Crystal record: La4Ni6Pt2SiGe7 (I-42m)

La4Ni6Pt2SiGe7 was modelled from La2Ni3PtGe4 (P-4m2) by replacing 12.5% of the Ge by Si in an ordered pattern.

How was it computed?
We optimised the atoms and lattice with plane-wave r2SCAN in our DFT code, keeping the symmetry. For comparison we relaxed it with the hybrid HSE06 (our DFT code) and PBEsol (our DFT code).

Computing times, on virtual CPUs of a shared AMD EPYC server
Method | k-points | One run
r2SCAN (our DFT code) | 5×5×5 | 90 s on 2 CPUs
PBEsol (our DFT code) | 5×5×5 | 96 s on 1 CPU
r2SCAN+rVV10 (our DFT code) | 5×5×5 | 83 s on 2 CPUs
HISS (our DFT code) | 5×5×5 | 2.6 min on 16 CPUs
HSE06 (our DFT code) | 5×5×5 | 2.6 min on 16 CPUs
One run is the wall time to compute the 20-atom cell from scratch, at fixed geometry with those k-points, plus any analysis of its bands, orbitals and charges, which differs between methods.

The properties listed below are for a state with no moment on Ni. HSE06 tends to make a metal's bands too wide and its moments too large, so a GGA is often nearer to measurement. The density of states is a broadened average over interpolated bands, and can be 20% or more from the value at the Fermi level itself.

Where are the atoms?
data_La4Ni6Pt2SiGe7
_symmetry_space_group_name_H-M 'I-42m'
_symmetry_Int_Tables_number 121
_cell_length_a 5.932
_cell_length_b 5.932
_cell_length_c 19.829
_cell_angle_alpha 90
_cell_angle_beta 90
_cell_angle_gamma 90
loop_
_atom_site_label
_atom_site_fract_x
_atom_site_fract_y
_atom_site_fract_z
Ni1 0 0.5 0.25
Ni2 0.2553 0.2553 0.4418
Si1 0 0 0
Ge1 0 0 0.5
Ge2 0 0.5 0
Ge3 0.2505 0.2505 0.3193
La1 0.2498 0.2498 0.1216
Pt1 0 0 0.2503

What does the calculation predict?
Method | Formation energy (eV/atom) | Volume per atom (Å³) | Density of states within 0.4 eV of E_F (states/eV per atom)
r2SCAN | −0.794 | 17.45 | 0.57
HSE06 | −0.840 | 17.33 | 0.44
PBEsol | −0.816 | 17.02 | 0.60

It has no band gap in r2SCAN, and the states at the Fermi level are mainly Ni d, Ge p and La d. It has none in HISS or HSE06 either. PBEsol in the program GPAW has no result, as it didn't converge within the allowed steps.

What is known of its stability?
At 0 K, the machine-learned potential SevenNet-0 finds no imaginary vibration in a supercell of 80 atoms.